Relaxed structures: Ta4Nb3VC8

One point defect at a time was put into Ta4Nb3VC8: Ta vacancy (site 1 of 3); O interstitial. The perfect cell has 32 atoms. Its lattice was held, and the atoms relaxed.

Ta4Nb3VC8 (P2/m), relaxed in r2SCAN+D3(BJ):
{"group": "P2/m", "cell": {"a": 6.26, "b": 3.133, "c": 8.835, "beta": 90.07}, "sites": [["C", "2m", 0.0022, 0, 0.746], ["C", "2m", 0.497, 0, 0.7475], ["C", "2n", 0.2443, 0.5, 0.5008], ["C", "2n", 0.2468, 0.5, 0.9984], ["Nb", "1d", 0.5, 0, 0], ["Nb", "2n", 0.2471, 0.5, 0.2536], ["Ta", "1a", 0, 0, 0], ["Ta", "1g", 0.5, 0, 0.5], ["Ta", "2n", 0.2464, 0.5, 0.7461], ["V", "1c", 0, 0, 0.5]]}

A neutral Ta vacancy (site 1 of 3) in Ta4Nb3VC8 (P2/m), 32-atom cell, relaxed in r2SCAN:
{"group": "C2/m", "cell": {"a": 12.559, "b": 6.289, "c": 10.858, "beta": 125.28}, "sites": [["C", "4i", 0.1244, 0, 0.7484], ["C", "4i", 0.1261, 0.5, 0.7481], ["C", "4i", 0.1274, 0.5, 0.2524], ["C", "4i", 0.1329, 0, 0.2637], ["C", "8j", 0.1267, 0.2567, 0.0011], ["C", "8j", 0.1277, 0.25, 0.501], ["Nb", "4i", 0.239, 0, 0.9997], ["Nb", "8j", 0.0025, 0.2461, 0.2472], ["Ta", "2b", 0, 0.5, 0], ["Ta", "2c", 0, 0, 0.5], ["Ta", "2d", 0, 0.5, 0.5], ["Ta", "8j", 0.2447, 0.2463, 0.2471], ["V", "4i", 0.2463, 0.5, 0.4933]]}

A neutral Ta vacancy (site 1 of 3) in Ta4Nb3VC8 (P2/m), 32-atom cell, relaxed in PBEsol:
{"group": "C2/m", "cell": {"a": 12.482, "b": 6.25, "c": 10.79, "beta": 125.27}, "sites": [["C", "4i", 0.1246, 0, 0.7488], ["C", "4i", 0.1258, 0.5, 0.7485], ["C", "4i", 0.1274, 0.5, 0.2529], ["C", "4i", 0.1322, 0, 0.263], ["C", "8j", 0.1258, 0.2546, 0.0007], ["C", "8j", 0.1286, 0.2499, 0.5007], ["Nb", "4i", 0.2408, 0, 0.9999], ["Nb", "8j", 0.002, 0.2467, 0.2475], ["Ta", "2b", 0, 0.5, 0], ["Ta", "2c", 0, 0, 0.5], ["Ta", "2d", 0, 0.5, 0.5], ["Ta", "8j", 0.2454, 0.2467, 0.2474], ["V", "4i", 0.2468, 0.5, 0.4937]]}

A neutral Ta vacancy (site 1 of 3) in Ta4Nb3VC8 (P2/m), 32-atom cell, relaxed in r2SCAN+D3(BJ):
{"group": "C2/m", "cell": {"a": 12.52, "b": 6.267, "c": 10.822, "beta": 125.28}, "sites": [["C", "4i", 0.1244, 0, 0.7485], ["C", "4i", 0.126, 0.5, 0.7482], ["C", "4i", 0.1275, 0.5, 0.2526], ["C", "4i", 0.1326, 0, 0.2634], ["C", "8j", 0.1264, 0.2561, 0.001], ["C", "8j", 0.1279, 0.25, 0.5009], ["Nb", "4i", 0.2393, 0, 0.9997], ["Nb", "8j", 0.0024, 0.2461, 0.2472], ["Ta", "2b", 0, 0.5, 0], ["Ta", "2c", 0, 0, 0.5], ["Ta", "2d", 0, 0.5, 0.5], ["Ta", "8j", 0.2448, 0.2463, 0.2471], ["V", "4i", 0.2463, 0.5, 0.4934]]}

A neutral O interstitial in Ta4Nb3VC8 (P2/m), 32-atom cell, relaxed in r2SCAN:
33
Lattice="0 6.2889 0 -6.2797 3.1445 -0.0096 -0.0047 3.1445 8.8639" pbc="T T T"
C -4.772 7.863 -0.003
O -1.56 5.537 0.657
C -3.129 3.162 2.226
Ta -4.677 4.765 2.217
C -6.242 6.295 2.238
Ta -4.745 7.918 2.25
Nb -1.529 1.592 2.284
C -3.182 6.335 2.279
C -6.219 9.472 2.313
Nb -1.5 4.626 2.479
C -4.712 4.732 4.405
V -6.236 6.174 4.45
Ta -3.186 6.311 4.435
C -4.749 7.875 4.41
C -1.551 7.868 4.403
Ta -3.165 9.44 4.445
V -6.204 9.581 4.443
C -1.519 4.719 4.478
Ta -1.521 7.816 6.514
Ta -1.548 4.686 6.604
Nb -4.723 4.767 6.605
C -6.279 6.3 6.582
C -3.113 6.294 6.6
Nb -4.705 7.922 6.596
C -6.279 9.435 6.566
C -3.112 9.443 6.612
C -1.549 7.645 8.653
C -1.538 4.753 8.82
Nb -3.154 6.229 8.808
Ta -6.144 6.381 8.766
Ta -6.247 9.376 8.787
Nb -3.269 9.556 8.785
C -4.666 7.861 8.855

A neutral O interstitial in Ta4Nb3VC8 (P2/m), 32-atom cell, relaxed in PBEsol:
33
Lattice="0 6.2504 0 -6.2411 3.1252 -0.0103 -0.0036 3.1252 8.8102" pbc="T T T"
O -1.553 5.519 0.668
C -3.11 3.137 2.208
Ta -4.645 4.724 2.2
C -6.202 6.25 2.229
Ta -4.711 7.859 2.222
Nb -1.524 1.588 2.258
C -3.155 6.29 2.258
C -6.186 9.408 2.297
Nb -1.491 4.596 2.459
C -4.694 4.7 4.379
V -6.199 6.154 4.418
Ta -3.155 6.27 4.406
C -4.731 7.824 4.382
C -1.529 7.819 4.375
Ta -3.142 9.379 4.412
V -6.18 9.5 4.413
C -1.496 4.693 4.458
C -6.235 6.264 6.531
Ta -1.518 7.784 6.481
C -6.236 9.381 6.525
Nb -4.69 4.729 6.564
Ta -1.539 4.671 6.575
C -3.098 6.259 6.564
Nb -4.673 7.862 6.558
C -3.097 9.387 6.57
C -1.54 7.616 8.611
Ta -6.108 6.34 8.71
Ta -6.203 9.322 8.744
Nb -3.244 9.489 8.731
C -1.532 4.724 8.775
Nb -3.137 6.195 8.762
C -4.634 7.815 8.793
C -4.739 10.941 8.797

A neutral O interstitial in Ta4Nb3VC8 (P2/m), 32-atom cell, relaxed in r2SCAN+D3(BJ):
33
Lattice="0 6.2669 0 -6.2602 3.1334 -0.01 -0.004 3.1334 8.8348" pbc="T T T"
C -4.756 7.835 -0.004
O -1.556 5.523 0.659
C -3.12 3.15 2.217
Ta -4.662 4.746 2.209
C -6.223 6.271 2.231
Ta -4.729 7.888 2.24
Nb -1.525 1.586 2.273
C -3.172 6.311 2.27
C -6.2 9.437 2.305
Nb -1.495 4.609 2.469
C -4.699 4.714 4.391
V -6.217 6.156 4.434
Ta -3.173 6.288 4.42
C -4.737 7.846 4.395
C -1.544 7.841 4.388
Ta -3.154 9.407 4.429
V -6.188 9.542 4.427
C -1.511 4.704 4.464
Ta -1.517 7.792 6.494
C -6.259 9.403 6.544
Nb -4.707 4.748 6.583
Ta -1.542 4.673 6.584
C -6.259 6.279 6.558
C -3.104 6.273 6.579
Nb -4.69 7.891 6.575
C -3.102 9.41 6.589
C -1.544 7.623 8.627
Ta -6.125 6.358 8.736
C -1.533 4.737 8.792
Nb -3.144 6.209 8.781
C -4.651 7.833 8.824
Ta -6.226 9.344 8.761
Nb -3.257 9.52 8.755
